Relaxed structures: Pt5S8Se2

Hydrostatic pressure was applied to Pt5S8Se2. The atoms and the lattice relaxed at each pressure.

Pt5S8Se2 (P-3m1), at 0.5 GPa, relaxed in HSE06+D3 (VASP):
{"group": "P-3m1", "cell": {"a": 3.565, "c": 25.435}, "sites": [["Pt", "1a", 0, 0, 0], ["Pt", "2c", 0, 0, 0.2083], ["Pt", "2c", 0, 0, 0.4028], ["S", "2d", "1/3", "2/3", 0.255], ["S", "2d", "1/3", "2/3", 0.4495], ["S", "2d", "1/3", "2/3", 0.6439], ["S", "2d", "1/3", "2/3", 0.8384], ["Se", "2d", "1/3", "2/3", 0.0535]]}

Pt5S8Se2 (P-3m1), at 0.5 GPa, relaxed in rev-vdW-DF2 (Quantum ESPRESSO):
{"group": "P-3m1", "cell": {"a": 3.621, "c": 24.231}, "sites": [["Pt", "1a", 0, 0, 0], ["Pt", "2c", 0, 0, 0.2081], ["Pt", "2c", 0, 0, 0.4026], ["S", "2d", "1/3", "2/3", 0.2577], ["S", "2d", "1/3", "2/3", 0.4522], ["S", "2d", "1/3", "2/3", 0.6469], ["S", "2d", "1/3", "2/3", 0.8416], ["Se", "2d", "1/3", "2/3", 0.0567]]}

Pt5S8Se2 (P-3m1), at 0.5 GPa, relaxed in r2SCAN+D3(BJ) (VASP):
{"group": "P-3m1", "cell": {"a": 3.585, "c": 25.155}, "sites": [["Pt", "1a", 0, 0, 0], ["Pt", "2c", 0, 0, 0.2087], ["Pt", "2c", 0, 0, 0.4028], ["S", "2d", "1/3", "2/3", 0.2564], ["S", "2d", "1/3", "2/3", 0.4506], ["S", "2d", "1/3", "2/3", 0.6449], ["S", "2d", "1/3", "2/3", 0.8392], ["Se", "2d", "1/3", "2/3", 0.0546]]}

Pt5S8Se2 (P-3m1), at 1 GPa, relaxed in HSE06+D3 (VASP):
{"group": "P-3m1", "cell": {"a": 3.567, "c": 24.886}, "sites": [["Pt", "1a", 0, 0, 0], ["Pt", "2c", 0, 0, 0.2082], ["Pt", "2c", 0, 0, 0.4027], ["S", "2d", "1/3", "2/3", 0.2558], ["S", "2d", "1/3", "2/3", 0.4502], ["S", "2d", "1/3", "2/3", 0.6449], ["S", "2d", "1/3", "2/3", 0.8395], ["Se", "2d", "1/3", "2/3", 0.0545]]}

Pt5S8Se2 (P-3m1), at 1 GPa, relaxed in rev-vdW-DF2 (Quantum ESPRESSO):
{"group": "P-3m1", "cell": {"a": 3.622, "c": 23.842}, "sites": [["Pt", "1a", 0, 0, 0], ["Pt", "2c", 0, 0, 0.2075], ["Pt", "2c", 0, 0, 0.4024], ["S", "2d", "1/3", "2/3", 0.2579], ["S", "2d", "1/3", "2/3", 0.4527], ["S", "2d", "1/3", "2/3", 0.6478], ["S", "2d", "1/3", "2/3", 0.8429], ["Se", "2d", "1/3", "2/3", 0.0575]]}

Pt5S8Se2 (P-3m1), at 1 GPa, relaxed in r2SCAN+D3(BJ) (VASP):
{"group": "P-3m1", "cell": {"a": 3.585, "c": 24.755}, "sites": [["Pt", "1a", 0, 0, 0], ["Pt", "2c", 0, 0, 0.2084], ["Pt", "2c", 0, 0, 0.4027], ["S", "2d", "1/3", "2/3", 0.2568], ["S", "2d", "1/3", "2/3", 0.4512], ["S", "2d", "1/3", "2/3", 0.6457], ["S", "2d", "1/3", "2/3", 0.8402], ["Se", "2d", "1/3", "2/3", 0.0553]]}

Pt5S8Se2 (P-3m1), at 1.5 GPa, relaxed in HSE06+D3 (VASP):
{"group": "P-3m1", "cell": {"a": 3.567, "c": 24.449}, "sites": [["Pt", "1a", 0, 0, 0], ["Pt", "2c", 0, 0, 0.2078], ["Pt", "2c", 0, 0, 0.4026], ["S", "2d", "1/3", "2/3", 0.2561], ["S", "2d", "1/3", "2/3", 0.4509], ["S", "2d", "1/3", "2/3", 0.6457], ["S", "2d", "1/3", "2/3", 0.8406], ["Se", "2d", "1/3", "2/3", 0.0553]]}

Pt5S8Se2 (P-3m1), at 1.5 GPa, relaxed in rev-vdW-DF2 (Quantum ESPRESSO):
{"group": "P-3m1", "cell": {"a": 3.62, "c": 23.627}, "sites": [["Pt", "1a", 0, 0, 0], ["Pt", "2c", 0, 0, 0.2075], ["Pt", "2c", 0, 0, 0.4024], ["S", "2d", "1/3", "2/3", 0.2583], ["S", "2d", "1/3", "2/3", 0.4531], ["S", "2d", "1/3", "2/3", 0.6482], ["S", "2d", "1/3", "2/3", 0.8433], ["Se", "2d", "1/3", "2/3", 0.058]]}

Pt5S8Se2 (P-3m1), at 1.5 GPa, relaxed in r2SCAN+D3(BJ) (VASP):
{"group": "P-3m1", "cell": {"a": 3.585, "c": 24.421}, "sites": [["Pt", "1a", 0, 0, 0], ["Pt", "2c", 0, 0, 0.2082], ["Pt", "2c", 0, 0, 0.4027], ["S", "2d", "1/3", "2/3", 0.2572], ["S", "2d", "1/3", "2/3", 0.4517], ["S", "2d", "1/3", "2/3", 0.6463], ["S", "2d", "1/3", "2/3", 0.841], ["Se", "2d", "1/3", "2/3", 0.056]]}

Pt5S8Se2 (P-3m1), at 2 GPa, relaxed in HSE06+D3 (VASP):
{"group": "P-3m1", "cell": {"a": 3.568, "c": 24.073}, "sites": [["Pt", "1a", 0, 0, 0], ["Pt", "2c", 0, 0, 0.2075], ["Pt", "2c", 0, 0, 0.4024], ["S", "2d", "1/3", "2/3", 0.2565], ["S", "2d", "1/3", "2/3", 0.4514], ["S", "2d", "1/3", "2/3", 0.6465], ["S", "2d", "1/3", "2/3", 0.8415], ["Se", "2d", "1/3", "2/3", 0.056]]}

Pt5S8Se2 (P-3m1), at 2 GPa, relaxed in rev-vdW-DF2 (Quantum ESPRESSO):
{"group": "P-3m1", "cell": {"a": 3.618, "c": 23.43}, "sites": [["Pt", "1a", 0, 0, 0], ["Pt", "2c", 0, 0, 0.2073], ["Pt", "2c", 0, 0, 0.4024], ["S", "2d", "1/3", "2/3", 0.2584], ["S", "2d", "1/3", "2/3", 0.4534], ["S", "2d", "1/3", "2/3", 0.6487], ["S", "2d", "1/3", "2/3", 0.8439], ["Se", "2d", "1/3", "2/3", 0.0584]]}

Pt5S8Se2 (P-3m1), at 2 GPa, relaxed in r2SCAN+D3(BJ) (VASP):
{"group": "P-3m1", "cell": {"a": 3.585, "c": 24.136}, "sites": [["Pt", "1a", 0, 0, 0], ["Pt", "2c", 0, 0, 0.2078], ["Pt", "2c", 0, 0, 0.4026], ["S", "2d", "1/3", "2/3", 0.2574], ["S", "2d", "1/3", "2/3", 0.4521], ["S", "2d", "1/3", "2/3", 0.6469], ["S", "2d", "1/3", "2/3", 0.8418], ["Se", "2d", "1/3", "2/3", 0.0565]]}
